Relaxed structures: MgTi2O5

In MgTi2O5, one Ti atom in 12 was replaced by Zn or Ir. All runs used one cell of 48 atoms, in which the atoms and the lattice relaxed.

Zn substituting for Ti in MgTi2O5 (Cmcm), 1 in 12, spin-polarized, relaxed in HSE06:
48
Lattice="5.595 -4.8676 -0.0135 -5.595 -4.8676 -0.0135 0 -0.0278 -10.0044" pbc="T T T"
O 0.007 -6.692 -9.393
Ti -1.854 -6.179 -9.361
Ti 1.865 -6.151 -9.359
O -1.872 -1.824 -9.379
O 1.865 -1.841 -9.394
Ti -0.011 -1.312 -9.347
O 0.022 -9.311 -8.906
O -1.887 -4.443 -8.892
O 1.865 -4.446 -8.852
Mg -0.011 -7.873 -7.532
O -1.864 -6.984 -7.527
O 1.865 -7.022 -7.525
Mg -1.854 -3.005 -7.518
Mg 1.865 -2.938 -7.525
O -0.001 -2.117 -7.514
O 1.865 -4.577 -6.321
O -0.011 -9.33 -6.147
O -1.854 -4.463 -6.133
O -0.023 -6.778 -5.653
Ti 1.865 -6.345 -5.671
Ti -1.859 -6.199 -5.701
O 1.865 -1.837 -5.662
Ti -0.006 -1.332 -5.687
O -1.842 -1.91 -5.639
O -1.847 -7.909 -4.37
O 1.865 -7.945 -4.405
O -0.018 -3.041 -4.356
Ti -0.029 -8.486 -4.338
Ti -1.836 -3.618 -4.324
Zn 1.865 -3.443 -4.267
O 1.865 -5.347 -4.086
O -1.838 -5.346 -3.889
O -0.027 -0.478 -3.876
O 0.018 -7.635 -2.527
Mg -1.854 -6.768 -2.496
Mg 1.865 -6.722 -2.53
O -1.883 -2.767 -2.514
Mg -0.011 -1.9 -2.482
O 1.865 -2.647 -2.365
O -1.844 -5.3 -1.133
O 1.865 -5.275 -1.146
O -0.021 -0.432 -1.119
Ti 0.011 -8.431 -0.682
Ti -1.876 -3.564 -0.668
Ti 1.865 -3.512 -0.699
O -1.839 -7.905 -0.609
O 1.865 -7.895 -0.641
O -0.026 -3.038 -0.595

Zn substituting for Ti in MgTi2O5 (Cmcm), 1 in 12, spin-polarized, relaxed in PBEsol:
48
Lattice="5.6055 -4.8722 -0.0019 -5.6055 -4.8722 -0.0019 0 -0.0041 -9.9745" pbc="T T T"
O -0.002 -6.686 -9.356
O -1.866 -1.814 -9.354
O 1.869 -1.826 -9.367
Ti -1.868 -6.172 -9.325
Ti 1.869 -6.163 -9.298
Ti -0.001 -1.3 -9.323
O 0.014 -9.303 -8.848
O -1.882 -4.431 -8.846
O 1.869 -4.432 -8.815
Mg -0.004 -7.839 -7.491
O -1.875 -6.973 -7.486
O 1.869 -6.99 -7.501
Mg -1.865 -2.967 -7.489
Mg 1.869 -2.949 -7.473
O 0.006 -2.101 -7.484
O 1.869 -4.475 -6.154
O 0.016 -9.307 -6.117
O -1.885 -4.435 -6.116
Ti -1.855 -6.185 -5.659
Ti -0.013 -1.313 -5.657
O -0.011 -6.723 -5.644
Ti 1.869 -6.236 -5.619
O -1.858 -1.85 -5.642
O 1.869 -1.805 -5.618
O -1.82 -7.876 -4.361
O 1.869 -7.915 -4.366
O -0.048 -3.004 -4.36
Ti -0.018 -8.467 -4.329
Ti -1.851 -3.595 -4.327
Zn 1.869 -3.489 -4.327
O 1.869 -5.372 -3.955
O -1.832 -5.326 -3.856
O -0.037 -0.454 -3.855
O 0.017 -7.65 -2.484
Mg -1.863 -6.797 -2.498
Mg 1.869 -6.773 -2.483
O -1.886 -2.778 -2.482
Mg -0.006 -1.925 -2.496
O 1.869 -2.705 -2.415
O -1.861 -5.323 -1.13
O 1.869 -5.303 -1.132
O -0.008 -0.451 -1.128
Ti 0.003 -8.449 -0.661
Ti -1.871 -3.577 -0.659
Ti 1.869 -3.549 -0.693
O -1.855 -7.933 -0.599
O 1.869 -7.92 -0.605
O -0.014 -3.061 -0.597

Zn substituting for Ti in MgTi2O5 (Cmcm), 1 in 12, spin-polarized, relaxed in r2SCAN:
48
Lattice="5.6119 -4.8781 -0.007 -5.6119 -4.8781 -0.007 0 -0.0145 -9.9967" pbc="T T T"
O 0.002 -6.698 -9.374
O -1.873 -1.82 -9.367
O 1.871 -1.834 -9.383
Ti -1.865 -6.185 -9.346
Ti 1.871 -6.163 -9.328
Ti -0.005 -1.307 -9.339
O 0.02 -9.319 -8.879
O -1.89 -4.441 -8.872
O 1.871 -4.443 -8.83
Mg -0.006 -7.868 -7.515
O -1.874 -7.002 -7.509
O 1.871 -7.027 -7.514
Mg -1.865 -2.99 -7.508
Mg 1.871 -2.947 -7.503
O 0.003 -2.124 -7.502
O 1.871 -4.526 -6.229
O -0.001 -9.331 -6.139
O -1.87 -4.453 -6.132
O -0.017 -6.759 -5.651
Ti -1.859 -6.202 -5.686
Ti -0.012 -1.324 -5.679
Ti 1.871 -6.302 -5.645
O -1.854 -1.881 -5.644
O 1.871 -1.825 -5.644
O -1.844 -7.91 -4.364
O 1.871 -7.945 -4.384
O -0.026 -3.032 -4.357
Ti -0.026 -8.49 -4.33
Ti -1.845 -3.612 -4.323
Zn 1.871 -3.467 -4.317
O 1.871 -5.358 -4.018
O -1.842 -5.347 -3.87
O -0.029 -0.469 -3.863
O 0.015 -7.641 -2.51
Mg -1.866 -6.795 -2.499
Mg 1.871 -6.754 -2.511
O -1.886 -2.763 -2.503
Mg -0.005 -1.917 -2.492
O 1.871 -2.674 -2.396
O -1.857 -5.323 -1.136
O 1.871 -5.3 -1.141
O -0.014 -0.445 -1.129
Ti 0.008 -8.455 -0.674
Ti -1.878 -3.577 -0.667
Ti 1.871 -3.534 -0.707
O -1.85 -7.934 -0.609
O 1.871 -7.922 -0.632
O -0.021 -3.056 -0.602

Zn substituting for Ti in MgTi2O5 (Cmcm), 1 in 12, spin-polarized, relaxed in r2SCAN+rVV10:
48
Lattice="5.6034 -4.8668 -0.0066 -5.6034 -4.8668 -0.0066 0 -0.0137 -9.9651" pbc="T T T"
O 1.868 -1.827 -9.354
O 0.002 -6.68 -9.346
Ti -1.863 -6.171 -9.317
Ti 1.868 -6.15 -9.299
O -1.87 -1.813 -9.339
Ti -0.005 -1.305 -9.31
O 0.02 -9.295 -8.847
O -1.888 -4.429 -8.841
O 1.868 -4.43 -8.8
Mg -0.005 -7.846 -7.49
O -1.87 -6.991 -7.486
O 1.868 -7.013 -7.49
Mg -1.862 -2.979 -7.484
Mg 1.868 -2.939 -7.478
O 0.003 -2.124 -7.479
O 1.868 -4.507 -6.205
O 0.003 -9.307 -6.122
O -1.871 -4.44 -6.115
Ti -1.856 -6.187 -5.666
Ti -0.011 -1.32 -5.659
O -0.016 -6.738 -5.631
Ti 1.868 -6.282 -5.626
O -1.852 -1.871 -5.624
O 1.868 -1.819 -5.624
O -1.842 -7.897 -4.353
O 1.868 -7.926 -4.368
Ti -0.025 -8.47 -4.317
Ti -1.843 -3.603 -4.31
Zn 1.868 -3.458 -4.307
O -0.026 -3.03 -4.346
O 1.868 -5.344 -3.995
O -1.84 -5.337 -3.855
O -0.027 -0.47 -3.849
O 0.015 -7.618 -2.501
Mg -1.863 -6.783 -2.491
Mg 1.868 -6.741 -2.503
O -1.882 -2.752 -2.495
Mg -0.004 -1.917 -2.485
O 1.868 -2.666 -2.393
O -1.853 -5.313 -1.136
O 1.868 -5.291 -1.141
O -0.014 -0.446 -1.129
Ti 0.007 -8.435 -0.671
Ti -1.875 -3.569 -0.664
Ti 1.868 -3.527 -0.703
O -1.848 -7.919 -0.606
O 1.868 -7.906 -0.629
O -0.02 -3.052 -0.599

Ir substituting for Ti in MgTi2O5 (Cmcm), 1 in 12, spin-polarized, relaxed in HSE06:
48
Lattice="5.5975 -4.8562 -0.0043 -5.5975 -4.8562 -0.0043 0 -0.0088 -10.0054" pbc="T T T"
O -0.008 -6.674 -9.381
Ti -1.869 -6.15 -9.353
O -1.858 -1.818 -9.377
O 1.866 -1.822 -9.396
Ti 1.866 -6.151 -9.329
Ti 0.003 -1.294 -9.348
O 0.002 -9.276 -8.887
O -1.868 -4.42 -8.882
O 1.866 -4.422 -8.891
Mg -0.003 -7.817 -7.515
O -1.886 -6.957 -7.498
O 1.866 -6.962 -7.517
Mg -1.863 -2.961 -7.51
Mg 1.866 -2.974 -7.534
O 0.021 -2.101 -7.493
O 1.866 -4.425 -6.169
O 0.017 -9.275 -6.142
O -1.883 -4.418 -6.138
Ti 1.866 -6.176 -5.662
Ti -1.838 -6.141 -5.698
Ti -0.028 -1.284 -5.693
O 0 -6.674 -5.64
O -1.865 -1.817 -5.636
O 1.866 -1.762 -5.521
O -1.82 -7.939 -4.409
O 1.866 -7.907 -4.397
Ir 1.866 -3.51 -4.401
O -0.046 -3.083 -4.405
Ti 0.007 -8.448 -4.325
Ti -1.873 -3.592 -4.321
O -1.834 -5.32 -3.884
O 1.866 -5.35 -3.889
O -0.032 -0.464 -3.879
O 0.012 -7.627 -2.499
Mg -1.858 -6.758 -2.502
Mg 1.866 -6.749 -2.488
O -1.878 -2.771 -2.495
O 1.866 -2.697 -2.477
Mg -0.008 -1.902 -2.498
O -1.862 -5.301 -1.123
O 1.866 -5.297 -1.128
O -0.004 -0.444 -1.118
Ti 0 -8.416 -0.67
Ti -1.866 -3.56 -0.666
Ti 1.866 -3.561 -0.703
O -1.86 -7.903 -0.624
O 1.866 -7.894 -0.608
O -0.006 -3.046 -0.62

Ir substituting for Ti in MgTi2O5 (Cmcm), 1 in 12, spin-polarized, relaxed in PBEsol:
48
Lattice="5.6117 -4.8589 -0.0053 -5.6117 -4.8589 -0.0053 0 -0.011 -10.001" pbc="T T T"
O -0.008 -6.674 -9.38
Ti -1.874 -6.156 -9.356
O -1.863 -1.815 -9.374
O 1.871 -1.822 -9.398
Ti 0.003 -1.297 -9.351
Ti 1.871 -6.154 -9.333
O 0.004 -9.279 -8.878
O -1.874 -4.42 -8.872
O 1.871 -4.421 -8.876
Mg -0.006 -7.803 -7.517
O -1.894 -6.961 -7.5
O 1.871 -6.964 -7.513
Mg 1.871 -2.965 -7.525
Mg -1.865 -2.945 -7.511
O 0.024 -2.102 -7.494
O 0.023 -9.276 -6.156
O -1.894 -4.417 -6.15
O 1.871 -4.43 -6.158
Ti 1.871 -6.204 -5.653
Ti -1.844 -6.14 -5.697
Ti -0.027 -1.281 -5.692
O -0.009 -6.681 -5.635
O -1.862 -1.822 -5.63
O 1.871 -1.754 -5.509
O -1.832 -7.968 -4.409
O 1.871 -7.905 -4.395
Ir 1.871 -3.506 -4.405
O -0.039 -3.109 -4.404
Ti 0.001 -8.45 -4.329
Ti -1.872 -3.591 -4.323
O 1.871 -5.353 -3.887
O -1.836 -5.331 -3.88
O -0.034 -0.472 -3.875
O 0.012 -7.632 -2.5
Mg -1.861 -6.778 -2.5
Mg 1.871 -6.766 -2.488
O -1.883 -2.773 -2.494
O 1.871 -2.709 -2.477
Mg -0.009 -1.919 -2.495
O -1.868 -5.305 -1.133
O 1.871 -5.303 -1.133
O -0.003 -0.446 -1.128
Ti 0.001 -8.417 -0.667
Ti -1.872 -3.558 -0.661
Ti 1.871 -3.557 -0.695
O -1.864 -7.909 -0.622
O 1.871 -7.9 -0.607
O -0.007 -3.05 -0.616

Ir substituting for Ti in MgTi2O5 (Cmcm), 1 in 12, spin-polarized, relaxed in r2SCAN:
48
Lattice="5.618 -4.8668 -0.0042 -5.618 -4.8668 -0.0042 0 -0.0087 -10.0197" pbc="T T T"
O -0.007 -6.685 -9.39
Ti -1.876 -6.164 -9.365
O -1.865 -1.818 -9.386
O 1.873 -1.823 -9.407
Ti 0.003 -1.298 -9.361
Ti 1.873 -6.163 -9.34
O 0.003 -9.292 -8.893
O -1.876 -4.425 -8.888
O 1.873 -4.427 -8.893
Mg -0.004 -7.826 -7.527
O -1.894 -6.984 -7.511
O 1.873 -6.989 -7.526
Mg -1.868 -2.959 -7.523
Mg 1.873 -2.973 -7.542
O 0.021 -2.117 -7.507
O 0.017 -9.289 -6.16
O -1.89 -4.423 -6.156
O 1.873 -4.434 -6.178
O -0.004 -6.688 -5.652
Ti -1.844 -6.152 -5.71
Ti 1.873 -6.2 -5.669
Ti -0.028 -1.285 -5.706
O -1.868 -1.821 -5.647
O 1.873 -1.761 -5.538
O -1.83 -7.964 -4.408
O 1.873 -7.922 -4.399
Ir 1.873 -3.516 -4.408
O -0.043 -3.097 -4.404
Ti 0.005 -8.464 -4.329
Ti -1.878 -3.598 -4.324
O 1.873 -5.366 -3.889
O -1.842 -5.337 -3.885
O -0.031 -0.471 -3.88
O 0.013 -7.631 -2.503
Mg -1.863 -6.779 -2.504
Mg 1.873 -6.771 -2.489
O -1.885 -2.764 -2.498
O 1.873 -2.693 -2.477
Mg -0.009 -1.912 -2.5
O -1.869 -5.316 -1.132
O 1.873 -5.312 -1.135
O -0.004 -0.449 -1.128
Ti 0.001 -8.433 -0.672
Ti -1.873 -3.567 -0.668
Ti 1.873 -3.566 -0.704
O -1.866 -7.922 -0.628
O 1.873 -7.914 -0.613
O -0.007 -3.055 -0.623

Ir substituting for Ti in MgTi2O5 (Cmcm), 1 in 12, spin-polarized, relaxed in r2SCAN+rVV10:
48
Lattice="5.61 -4.8556 -0.0037 -5.61 -4.8556 -0.0037 0 -0.0077 -9.9897" pbc="T T T"
O -0.007 -6.666 -9.363
O -1.863 -1.811 -9.359
O 1.87 -1.816 -9.379
Ti -1.873 -6.151 -9.337
Ti 1.87 -6.148 -9.313
Ti 0.003 -1.295 -9.333
O 0.003 -9.269 -8.862
O -1.873 -4.413 -8.858
O 1.87 -4.414 -8.863
Mg -0.004 -7.805 -7.503
O -1.89 -6.972 -7.488
O 1.87 -6.976 -7.502
Mg 1.87 -2.961 -7.518
Mg -1.866 -2.95 -7.5
O 0.02 -2.116 -7.484
O 1.87 -4.422 -6.165
O 0.019 -9.266 -6.143
O -1.889 -4.41 -6.14
Ti 1.87 -6.184 -5.652
Ti -1.842 -6.138 -5.691
Ti -0.028 -1.282 -5.687
O -0.004 -6.67 -5.632
O -1.866 -1.814 -5.628
O 1.87 -1.753 -5.522
O -1.827 -7.947 -4.396
O 1.87 -7.906 -4.385
Ir 1.87 -3.507 -4.395
O -0.043 -3.091 -4.393
Ti 0.006 -8.443 -4.316
Ti -1.876 -3.588 -4.312
O 1.87 -5.353 -3.873
O -1.839 -5.326 -3.87
O -0.031 -0.471 -3.866
O 0.012 -7.609 -2.494
Mg -1.86 -6.766 -2.497
Mg 1.87 -6.758 -2.481
O -1.882 -2.754 -2.491
O 1.87 -2.682 -2.47
Mg -0.01 -1.911 -2.493
O -1.865 -5.305 -1.132
O 1.87 -5.302 -1.134
O -0.005 -0.45 -1.128
Ti 0.001 -8.414 -0.668
Ti -1.871 -3.558 -0.664
Ti 1.87 -3.557 -0.7
O -1.864 -7.906 -0.623
O 1.87 -7.898 -0.61
O -0.006 -3.051 -0.62
